Mg6SiGe3 (Amm2)

This crystal was modelled from Mg3Si2 (P4/mbm) by replacing 75% of the Si by Ge in an ordered pattern.

Structure relaxed by r2SCAN in the program VASP. Relaxed separately: the machine-learned potential PET-OMAD-S.

Computing times, on virtual CPUs of a shared Intel Xeon server
Method | k-points | One run
r2SCAN (VASP) | 5×5×8 | not given
r2SCAN (GPAW) | 5×5×8 | 3.4 min on 6 CPUs
LAK (VASP) | 5×5×8 | not given
PET-OMAD-S | n/a | under 1 s on 1 CPU
One run is the wall time to compute the 10-atom cell from scratch, at fixed geometry with those k-points, plus any analysis of its bands, orbitals and charges, which differs between methods.

The density of states is a broadened average over interpolated bands, and can be 20% or more from the value at the Fermi level itself.

Method | Formation energy (eV/atom) | Volume per atom (Å³) | Bulk modulus (GPa) | Density of states within 0.4 eV of E_F (states/eV per atom)
r2SCAN | −0.134 | 19.55 | n/a | 0.27
PET-OMAD-S | −0.140 | 19.57 | 54 | n/a

It has no band gap in r2SCAN. TM in the program VASP has no result, as its relaxation didn't settle in 14 steps.

At 0 K, PET-OMAD-S finds it unstable, with imaginary vibration in a supercell of 80 atoms (down to 30i cm⁻¹).

The crystal is orthorhombic (Amm2). Its primitive cell in extended XYZ format, in Å:
10
Lattice="6.9257 0.0121 0 0.0121 6.9257 0 0 0 4.076" pbc="T T T"
Mg 6.93 6.927 0
Mg 3.479 3.477 0
Mg 1.19 4.688 2.038
Mg 5.706 2.291 2.038
Mg 2.255 1.214 2.038
Mg 4.715 5.692 2.038
Ge 2.602 6.056 0
Ge 4.338 0.879 0
Ge 0.863 2.606 0
Si 6.081 4.326 0